Relaxed structures: Al2AsP

One point defect at a time was put into Al2AsP: As-on-P antisite; Al-on-As antisite; O interstitial. The perfect cell has 32 atoms. Its lattice was held, and the atoms relaxed.

A neutral As-on-P antisite in Al2AsP (P-4m2), 32-atom cell, relaxed in PBEsol (VASP):
{"group": "I-42m", "cell": {"a": 11.162, "c": 11.126}, "sites": [["Al", "8i", 0.1244, 0.1244, 0.6206], ["Al", "8i", 0.1284, 0.1284, 0.1238], ["Al", "16j", 0.1246, 0.3751, 0.8799], ["As", "2a", 0, 0, 0], ["As", "16j", 0.0002, 0.251, 0.7491], ["P", "2b", 0, 0, 0.5], ["P", "4c", 0, 0.5, 0], ["P", "8i", 0.2489, 0.2489, 0.4999]]}

A neutral Al-on-As antisite in Al2AsP (P-4m2), 32-atom cell, spin-polarized, relaxed in PBEsol (VASP):
{"group": "I-42m", "cell": {"a": 11.162, "c": 11.126}, "sites": [["Al", "2a", 0, 0, 0], ["Al", "8i", 0.1242, 0.1242, 0.1453], ["Al", "8i", 0.1275, 0.1275, 0.6253], ["Al", "16j", 0.1221, 0.3729, 0.8724], ["As", "2b", 0, 0, 0.5], ["As", "4c", 0, 0.5, 0], ["As", "8i", 0.2439, 0.2439, 0.0011], ["P", "16j", 0.0012, 0.2534, 0.7429]]}
